Relaxed structures: ScZn2BiO6

In ScZn2BiO6, every Zn atom was replaced by Ca or Cd. Each began in the structure of ScZn2BiO6, and the atoms and the lattice relaxed within its symmetry.

ScZn2BiO6 (R3), relaxed in r2SCAN+D3(BJ)-ATM (our DFT code):
{"group": "R3", "cell": {"a": 5.309, "c": 14.236}, "sites": [["Bi", "3a", 0, 0, 0.0002], ["O", "9b", 0.0308, 0.6697, 0.5692], ["O", "9b", 0.0316, 0.3607, 0.0689], ["Sc", "3a", 0, 0, 0.5033], ["Zn", "3a", 0, 0, 0.2859], ["Zn", "3a", 0, 0, 0.7852]]}

ScZn2BiO6 (R3), relaxed in LDA (CP2K):
{"group": "R3", "cell": {"a": 5.289, "c": 14.113}, "sites": [["Bi", "3a", 0, 0, 0.9985], ["O", "9b", 0.0016, 0.6951, 0.0985], ["O", "9b", 0.0337, 0.3664, 0.264], ["Sc", "3a", 0, 0, 0.4958], ["Zn", "3a", 0, 0, 0.2143], ["Zn", "3a", 0, 0, 0.7146]]}

ScCa2BiO6 (R3), relaxed in PBEsol (our DFT code):
{"group": "R3", "cell": {"a": 5.646, "c": 14.27}, "sites": [["Bi", "3a", 0, 0, 0.0001], ["Ca", "3a", 0, 0, 0.223], ["Ca", "3a", 0, 0, 0.7224], ["O", "9b", 0.0165, 0.6106, 0.7617], ["O", "9b", 0.0183, 0.4072, 0.2611], ["Sc", "3a", 0, 0, 0.4969]]}

ScCa2BiO6 (R3), relaxed in r2SCAN+D3(BJ)-ATM (our DFT code):
{"group": "R3", "cell": {"a": 5.654, "c": 14.211}, "sites": [["Bi", "3a", 0, 0, 0.0003], ["Ca", "3a", 0, 0, 0.2249], ["Ca", "3a", 0, 0, 0.7241], ["O", "9b", 0.0153, 0.4078, 0.2607], ["O", "9b", 0.0163, 0.6084, 0.7608], ["Sc", "3a", 0, 0, 0.4973]]}

ScCa2BiO6 (R3), relaxed in mBEEF (VASP):
{"group": "R3", "cell": {"a": 5.709, "c": 14.396}, "sites": [["Bi", "3a", 0, 0, 0.9993], ["Ca", "3a", 0, 0, 0.2765], ["Ca", "3a", 0, 0, 0.7761], ["O", "9b", 0.0768, 0.3465, 0.0724], ["O", "9b", 0.0777, 0.7275, 0.5728], ["Sc", "3a", 0, 0, 0.5017]]}

ScCa2BiO6 (R3), relaxed in LDA (CP2K):
{"group": "R3", "cell": {"a": 5.618, "c": 14.146}, "sites": [["Bi", "3a", 0, 0, 0.9994], ["Ca", "3a", 0, 0, 0.2233], ["Ca", "3a", 0, 0, 0.7227], ["O", "9b", 0.0156, 0.6113, 0.7623], ["O", "9b", 0.0209, 0.408, 0.2607], ["Sc", "3a", 0, 0, 0.4966]]}

ScCd2BiO6 (R3), relaxed in r2SCAN (our DFT code):
{"group": "R3", "cell": {"a": 5.584, "c": 14.387}, "sites": [["Bi", "3a", 0, 0, 0.9992], ["Cd", "3a", 0, 0, 0.2773], ["Cd", "3a", 0, 0, 0.7752], ["O", "9b", 0.0604, 0.3481, 0.0724], ["O", "9b", 0.0607, 0.7105, 0.5726], ["Sc", "3a", 0, 0, 0.5022]]}

ScCd2BiO6 (R3), relaxed in r2SCAN+D3(BJ)-ATM (our DFT code):
{"group": "R3", "cell": {"a": 5.575, "c": 14.332}, "sites": [["Bi", "3a", 0, 0, 0.9993], ["Cd", "3a", 0, 0, 0.2769], ["Cd", "3a", 0, 0, 0.7749], ["O", "9b", 0.0604, 0.3481, 0.0726], ["O", "9b", 0.0607, 0.7105, 0.5727], ["Sc", "3a", 0, 0, 0.5022]]}

ScCd2BiO6 (R3), relaxed in mBEEF (VASP):
{"group": "R3", "cell": {"a": 5.615, "c": 14.544}, "sites": [["Bi", "3a", 0, 0, 0.0014], ["Cd", "3a", 0, 0, 0.2241], ["Cd", "3a", 0, 0, 0.7226], ["O", "9b", 0.0123, 0.3931, 0.2609], ["O", "9b", 0.0176, 0.6231, 0.7603], ["Sc", "3a", 0, 0, 0.4992]]}

ScCd2BiO6 (R3), relaxed in LDA (CP2K):
{"group": "R3", "cell": {"a": 5.555, "c": 14.207}, "sites": [["Bi", "3a", 0, 0, 0.9997], ["Cd", "3a", 0, 0, 0.2265], ["Cd", "3a", 0, 0, 0.7243], ["O", "9b", 0.015, 0.6239, 0.7613], ["O", "9b", 0.0193, 0.3947, 0.2598], ["Sc", "3a", 0, 0, 0.4971]]}

ScCd2BiO6 (R3), held on the lattice of ScZn2BiO6, relaxed in r2SCAN (our DFT code):
{"group": "R3", "cell": {"a": 5.319, "c": 14.278}, "sites": [["Bi", "3a", 0, 0, 0.0006], ["Cd", "3a", 0, 0, 0.2234], ["Cd", "3a", 0, 0, 0.7243], ["O", "9b", 0.0151, 0.6197, 0.7605], ["O", "9b", 0.0177, 0.3967, 0.2608], ["Sc", "3a", 0, 0, 0.4989]]}

ScCd2BiO6 (R3), held on the lattice of ScZn2BiO6, relaxed in PBEsol (our DFT code):
{"group": "R3", "cell": {"a": 5.316, "c": 14.246}, "sites": [["Bi", "3a", 0, 0, 0.9997], ["Cd", "3a", 0, 0, 0.2758], ["Cd", "3a", 0, 0, 0.7766], ["O", "9b", 0.0602, 0.712, 0.5724], ["O", "9b", 0.063, 0.3536, 0.0727], ["Sc", "3a", 0, 0, 0.5016]]}

ScCd2BiO6 (R3), held on the lattice of ScZn2BiO6, relaxed in r2SCAN+D3(BJ)-ATM (our DFT code):
{"group": "R3", "cell": {"a": 5.309, "c": 14.236}, "sites": [["Bi", "3a", 0, 0, 0.0005], ["Cd", "3a", 0, 0, 0.2236], ["Cd", "3a", 0, 0, 0.7246], ["O", "9b", 0.0151, 0.6196, 0.7605], ["O", "9b", 0.0179, 0.3968, 0.2607], ["Sc", "3a", 0, 0, 0.4988]]}

ScCd2BiO6 (R3), held on the lattice of ScZn2BiO6, relaxed in mBEEF (VASP):
{"group": "R3", "cell": {"a": 5.343, "c": 14.411}, "sites": [["Bi", "3a", 0, 0, 0.0013], ["Cd", "3a", 0, 0, 0.223], ["Cd", "3a", 0, 0, 0.724], ["O", "9b", 0.0148, 0.3957, 0.2608], ["O", "9b", 0.0152, 0.6194, 0.7601], ["Sc", "3a", 0, 0, 0.5]]}

ScCd2BiO6 (R3), held on the lattice of ScZn2BiO6, relaxed in LDA (CP2K):
{"group": "R3", "cell": {"a": 5.29, "c": 14.114}, "sites": [["Bi", "3a", 0, 0, 0.9991], ["Cd", "3a", 0, 0, 0.2248], ["Cd", "3a", 0, 0, 0.7266], ["O", "9b", 0.0144, 0.6198, 0.7608], ["O", "9b", 0.0223, 0.3988, 0.2601], ["Sc", "3a", 0, 0, 0.4978]]}
